Magnetic moments of SrCu3V4O12 (C2/m)

The starting structure is that of EuCu3Mn4O12 (Im-3), with Mn replaced by V, and Eu replaced by Sr.

VASP relaxed the atoms and the lattice in PBE+U, with PBE PAW potentials (O, V_pv, Cu, Sr_sv), a 520 eV cutoff, Gaussian smearing of 0.05 eV, U = 3.25 eV on V d and 4×4×4 k-points along the computed cell's own vectors. r2SCAN was run once at that geometry, with no U, from the same starting spins. The spins are collinear and spin–orbit coupling is left out, so no moment has an orbital part. An atom's moment is the part within a sphere round it, so the atoms' moments needn't add up to the cell's. In a test, such moments on V to Ni lay typically 0.2 to 0.4 μB from measured ordered moments. In a test, a search of spin orders like the one below ended with antiparallel spins for three in four known antiferromagnets, and with parallel ones for seven in eight ferromagnets.

Computing times, on virtual CPUs of a shared Intel Xeon server
Method | k-points | Work | Runs | Total CPU time
PBE+U (VASP) | 4×4×4 | 1 cell of 20 atoms, relaxed | 12 | 11 h
r2SCAN (VASP) | 4×4×4 | 1 cell of 20 atoms, fixed geometry | 1 | 81 min
A total includes any relaxation, mostly from another method's geometry, and further runs for band edges, spin states, other properties or references, whose cells and meshes can differ.

The relaxed crystal lies within 0.1 Å of the higher symmetry Im-3. In a test of crystals so near a higher symmetry, about one in twenty had stopped over 1 meV per atom short of its minimum. The PBE+U formation energy is against the pure elements, each relaxed by the same method but with no U on V. It includes the fitted corrections of Wang et al. (2021) that the Materials Project uses: −0.687 eV for each O and −1.700 eV for each V. In a test on known compounds, such values lay typically 0.05 eV per atom from measured enthalpies, and over 0.18 in one case of ten. It doesn't show whether the crystal is stable against other compounds.

The crystal is monoclinic (C2/m). Its 20-atom cell in fractional coordinates:
a, b, c = 6.463, 6.431, 6.431 Å; α, β, γ = 109.58°, 109.39°, 109.24°
O 0.6968 0.8773 0.1811
O 0.3032 0.1227 0.8189
O 0.1842 0.3074 0.4852
O 0.1842 0.699 0.8768
O 0.6968 0.5157 0.8195
O 0.3032 0.4843 0.1805
O 0.4862 0.179 0.3073
O 0.8158 0.6926 0.5148
O 0.8796 0.1821 0.6975
O 0.8158 0.301 0.1232
O 0.5138 0.821 0.6927
O 0.1204 0.8179 0.3025
V 0 0.5 0
V 0 0 0.5
V 0.5 0.5 0.5
V 0.5 0 0
Cu 0 0.5 0.5
Cu 0.5 0 0.5
Cu 0.5 0.5 0
Sr 0 0 0

Spin moments in μB, in the same order of atoms:
PBE+U: −0.06 −0.06 0.07 0.07 −0.06 −0.06 0.08 0.07 0.01 0.07 0.08 0.01 1.07 1.07 −0.97 −0.97 0.48 0.47 −0.46 0.00
r2SCAN: −0.04 −0.04 0.05 0.05 −0.04 −0.04 0.08 0.05 −0.01 0.05 0.08 −0.01 0.97 0.97 −0.73 −0.73 0.46 0.43 −0.44 0.00

Property | Method and value
Net spin moment of the 20-atom cell | PBE+U gives 1.00 μB, r2SCAN gives 1.15 μB
Formation energy | PBE+U gives −2.093 eV/atom
Volume | PBE+U gives 10.31 Å³ per atom

In PBE+U the state given has antiparallel spins that don't cancel, and a gap at the computed k-points. Its spins started with sizes of 3 μB on V and 1 μB on Cu. The crystal was first relaxed from a start with parallel spins, and two other patterns of signs were then tried at that geometry. The lower lay 69 meV per atom of Cu or V below the first state, so it was relaxed in its turn and is the one given. The first had antiparallel spins that don't cancel, with a net moment of 1.01 μB for this cell. An order that wasn't tried may lie lower. The relaxation kept the symmetry of the atoms and their starting spins. Any distortions of under 0.02 Å were then averaged out. The crystal started in the space group Im-3 and ended in C2/m. That change may belong to this one state at 0 K, and need not be seen in a sample.